Relaxed structures: WCo5Al4

Films of WCo5Al4 were cut with (110) or (101) faces. Each has the bulk's composition, and bare surfaces. Indices refer to the conventional cell of the ordered crystal (P4/mmm). On the cubic axes of the simpler crystal in which Al and W aren't told apart, (110) is of the type {110} and (101) is of the type {510}. The in-plane lattice was held at the bulk's, and all atoms relaxed.

The (101) surface of WCo5Al4 (P4/mmm), 10.9 Å film, relaxed in r2SCAN:
40
Lattice="15.2834 0 0 0 2.7681 0 0 0 23.3632" pbc="T T F"
Al 8.705 0 6.449
Co 1.239 1.384 6.775
Al 11.74 0 7.051
Co 4.337 1.384 7.117
Co 7.16 1.384 7.521
W 14.846 0 7.829
Co 10.006 1.384 7.957
Al 2.689 0 8.092
Al 5.504 0 8.604
Co 12.812 1.384 8.651
Al 8.285 0 9.13
Co 1.005 1.384 9.338
Al 11.093 0 9.709
Co 3.844 1.384 9.795
Co 6.643 1.384 10.291
W 14.272 0 10.377
Co 9.413 1.384 10.786
Al 2.208 0 10.926
Co 12.261 1.384 11.346
Al 4.999 0 11.417
Al 7.772 0 11.946
Co 0.51 1.384 12.017
Al 10.563 0 12.437
Co 3.358 1.384 12.577
W 13.782 0 12.986
Co 6.128 1.384 13.072
Co 8.927 1.384 13.568
Al 1.678 0 13.654
Co 11.766 1.384 14.025
Al 4.486 0 14.233
Co 15.242 1.384 14.712
Al 7.267 0 14.759
Al 10.082 0 15.272
Co 2.765 1.384 15.406
W 13.208 0 15.534
Co 5.611 1.384 15.842
Co 8.434 1.384 16.246
Al 1.031 0 16.313
Co 11.532 1.384 16.588
Al 4.066 0 16.914

The (101) surface of WCo5Al4 (P4/mmm), 10.9 Å film, relaxed in PBEsol:
40
Lattice="15.2602 0 0 0 2.7669 0 0 0 23.3632" pbc="T T F"
Al 8.699 0 6.452
Co 1.227 1.383 6.754
Al 11.76 0 7.045
Co 4.341 1.383 7.109
Co 7.134 1.383 7.506
W 14.841 0 7.822
Co 10.011 1.383 7.942
Al 2.683 0 8.084
Al 5.49 0 8.614
Co 12.828 1.383 8.663
Al 8.277 0 9.12
Co 0.989 1.383 9.341
Al 11.086 0 9.701
Co 3.825 1.383 9.8
Co 6.635 1.383 10.289
W 14.254 0 10.39
Co 9.405 1.383 10.777
Al 2.196 0 10.933
Co 12.259 1.383 11.343
Al 4.988 0 11.42
Al 7.764 0 11.944
Co 0.492 1.383 12.02
Al 10.555 0 12.43
Co 3.347 1.383 12.586
W 13.758 0 12.973
Co 6.116 1.383 13.074
Co 8.927 1.383 13.563
Al 1.666 0 13.662
Co 11.763 1.383 14.022
Al 4.475 0 14.243
Al 7.262 0 14.749
Co 15.184 1.383 14.7
Al 10.069 0 15.279
Co 2.74 1.383 15.421
W 13.171 0 15.541
Co 5.618 1.383 15.857
Al 0.992 0 16.318
Co 8.41 1.383 16.254
Co 11.524 1.383 16.609
Al 4.052 0 16.911
